GePdNi2Si2 (P4mm)

This crystal was built from PtPdNi2Si2 (P4mm) by replacing Pt by Ge.

Method
We optimised the atoms and lattice with plane-wave r2SCAN in our DFT code, keeping the symmetry. For comparison we relaxed it with the hybrid HSE06 (our DFT code).

Computing times, on virtual CPUs of a shared AMD EPYC server
Method | k-points | One run
r2SCAN (our DFT code) | 11×11×6 | 72 s on 1 CPU
rMS-RPBEl (VASP) | 11×11×6 | not given
SCAN (VASP) | 11×11×6 | not given
HSE06 (our DFT code) | 9×9×5 | 49 s on 4 CPUs
PBEsol+DMFT (w2dynamics) | 12×12×8 | not given
One run is the wall time to compute the 6-atom cell from scratch, at fixed geometry with those k-points, plus any analysis of its bands, orbitals and charges, which differs between methods. DMFT's k-points and times are for primitive cells, which can have fewer atoms, and one run covers its bands and all the iterations of its loop.

The properties listed below are for a state with no moment on Ni. The plasma energy is the unscreened one, from the bands' slopes on the Fermi surface, which was sampled on a fine grid of its own, and not on the k-mesh. It is not the plasmon's energy, which is shifted by transitions between bands. Among metals that have been measured, Drude fits to optical data mostly come within 10% of such values for simple and noble metals. They are up to about 40% lower for transition metals and their compounds, and lower still for strongly correlated ones. The mean over directions is a root mean square. The product ρλ of resistivity and mean free path follows from the Fermi surface alone, which was sampled on a fine grid of its own, and not on the k-mesh. It assumes one mean free path λ for all electrons, and gives neither ρ nor λ by itself. The smaller it is, the less resistivity a thin film's or wire's surfaces add. As a guide to real films it is rough: among metals that have been measured, fits to resistivity against thickness match it for some, and are larger for most, at times tenfold. The mean over directions is a harmonic one. HSE06 tends to make a metal's bands too wide and its moments too large, so a GGA is often nearer to measurement.

Structure
Tetragonal, P4mm (No. 99), with a = 3.794 Å, c = 5.583 Å
Si 1a (0, 0, 0.744), 1b (1/2, 1/2, 0.265)
Ni 2c (0, 1/2, 0.986)
Pd 1a (0, 0, 0.317)
Ge 1b (1/2, 1/2, 0.701)

Stability
At 0 K, PBEsol in our DFT code finds an imaginary vibration in a supercell of 192 atoms, which may only come from too few k-points, though PBEsol in the program VASP finds no imaginary vibration at the zone centre.

Properties
Formation energy (eV/atom): r2SCAN gives −0.243, HSE06 gives −0.309
Volume per atom (Å³): r2SCAN gives 13.39, HSE06 gives 13.33
Drude plasma energy (mean over directions), in eV: r2SCAN gives 5.30
Resistivity times mean free path, ρλ (mean over directions), in 10⁻¹⁶ Ω m²: r2SCAN gives 10.4

It has no band gap in r2SCAN. It has none in HSE06 either. Dynamical mean-field theory (PBEsol+DMFT in w2dynamics; U = 8.5 eV and J = 0.93 eV on Ni d; U = 5.1 eV and J = 0.7 eV on Pd d) describes the paramagnet at 600 K. Such results depend on U and J. The paramagnet is a Fermi liquid. It has a mass enhancement of 1.1 and no large unscreened d moment.